Relaxed structures: GaAlP2

One point defect at a time was put into GaAlP2: Ga vacancy (site 1 of 3); Ga vacancy (site 2 of 3). The perfect cell has 36 atoms. Its lattice was held, and the atoms relaxed.

GaAlP2 (P3m1), relaxed in LDA (VASP):
{"group": "P3m1", "cell": {"a": 3.821, "c": 18.886}, "sites": [["Al", "1a", 0, 0, 0.1674], ["Al", "1a", 0, 0, 0.8324], ["Al", "1b", "1/3", "2/3", 0.9999], ["Ga", "1a", 0, 0, 0.5], ["Ga", "1b", "1/3", "2/3", 0.3344], ["Ga", "1b", "1/3", "2/3", 0.6659], ["P", "1a", 0, 0, 0.2925], ["P", "1a", 0, 0, 0.6243], ["P", "1a", 0, 0, 0.9574], ["P", "1b", "1/3", "2/3", 0.125], ["P", "1b", "1/3", "2/3", 0.4586], ["P", "1b", "1/3", "2/3", 0.7902]]}

A neutral Ga vacancy (site 1 of 3) in GaAlP2 (P3m1), 36-atom cell, relaxed in LDA (VASP):
{"group": "P31m", "cell": {"a": 6.618, "c": 18.886}, "sites": [["Al", "1a", 0, 0, 0.1681], ["Al", "1a", 0, 0, 0.8326], ["Al", "2b", "1/3", "2/3", 0.1707], ["Al", "2b", "1/3", "2/3", 0.8296], ["Al", "3c", 0, 0.3348, 0.0002], ["Ga", "2b", "1/3", "2/3", 0.502], ["Ga", "3c", 0, 0.3249, 0.3385], ["Ga", "3c", 0, 0.3289, 0.6601], ["P", "1a", 0, 0, 0.0422], ["P", "1a", 0, 0, 0.3888], ["P", "1a", 0, 0, 0.7072], ["P", "2b", "1/3", "2/3", 0.0442], ["P", "2b", "1/3", "2/3", 0.3771], ["P", "2b", "1/3", "2/3", 0.7029], ["P", "3c", 0, 0.3046, 0.5359], ["P", "3c", 0, 0.3308, 0.2126], ["P", "3c", 0, 0.3352, 0.8741]]}

A neutral Ga vacancy (site 2 of 3) in GaAlP2 (P3m1), 36-atom cell, relaxed in LDA (VASP):
{"group": "P31m", "cell": {"a": 6.618, "c": 18.886}, "sites": [["Al", "1a", 0, 0, 0.9999], ["Al", "2b", "1/3", "2/3", 0.997], ["Al", "3c", 0, 0.6653, 0.1675], ["Al", "3c", 0, 0.6709, 0.8276], ["Ga", "1a", 0, 0, 0.3341], ["Ga", "2b", "1/3", "2/3", 0.3365], ["Ga", "2b", "1/3", "2/3", 0.6678], ["Ga", "3c", 0, 0.6757, 0.5042], ["P", "1a", 0, 0, 0.2095], ["P", "1a", 0, 0, 0.5543], ["P", "1a", 0, 0, 0.8751], ["P", "2b", "1/3", "2/3", 0.2114], ["P", "2b", "1/3", "2/3", 0.5426], ["P", "2b", "1/3", "2/3", 0.871], ["P", "3c", 0, 0.6648, 0.0418], ["P", "3c", 0, 0.6691, 0.3783], ["P", "3c", 0, 0.6943, 0.7022]]}
